Monoclinic TiMoWNiGe8 from first principles

TiMoWNiGe8 was modelled from TiMo2NiGe8 (Pm; itself made from MoGe2 by substitution) by replacing 50% of the Mo by W in an ordered pattern.

PBE: plane-wave DFT (GPAW), gave the structure
PET-OMat-S: machine-learned potential, relaxed for itself
LAK: meta-GGA DFT (VASP), at the PBE geometry

Computing times, on virtual CPUs of a shared server
Method | k-points | One run
PBE (GPAW) | 5×9×4 | 1.8 min on 8 CPUs
LAK (VASP) | 5×9×4 | not given
PET-OMat-S | n/a | under 1 s on 1 CPU
One run is the wall time to compute the 12-atom cell from scratch, at fixed geometry with those k-points, plus any analysis of its bands, orbitals and charges, which differs between methods.

The density of states is a broadened average over interpolated bands, and can be 20% or more from the value at the Fermi level itself. The properties listed below are for a state with no moment on Ni. The k-mesh alone can make changes of about 3% in the density of states, so its trend here is hardly resolved.

The crystal is monoclinic, Pm (No. 6), with a = 6.585 Å, b = 3.505 Å, c = 8.490 Å, β = 94.8°. Its sites are Ti 1b (0.766, 1/2, 0.840); Ni 1a (0.318, 0, 0.141); Ge 1a (0.926, 0, 0.644), 1b (0.997, 1/2, 0.397), 1a (0.451, 0, 0.849), 1b (0.578, 1/2, 0.113), 1b (0.607, 1/2, 0.547), 1a (0.336, 0, 0.431), 1b (0.163, 1/2, 0.970), 1a (0.910, 0, 0.073); W 1a (0.709, 0, 0.333); Mo 1b (0.240, 1/2, 0.662).

Property | Method and value
Formation energy (eV/atom) | PBE gives −0.102, PET-OMat-S gives −0.087
Volume per atom (Å³) | PBE gives 16.27, PET-OMat-S gives 16.29
Bulk modulus (GPa) | PET-OMat-S gives 111
Density of states within 0.4 eV of E_F (states/eV per atom) | PBE gives 0.36, LAK gives 0.31

It has no band gap in PBE. Local-orbital vdW-DF in the program SIESTA disagrees on the formation energy, giving 0.084 eV/atom.

At 0 K, PET-OMat-S finds no imaginary vibration in a supercell of 24 atoms.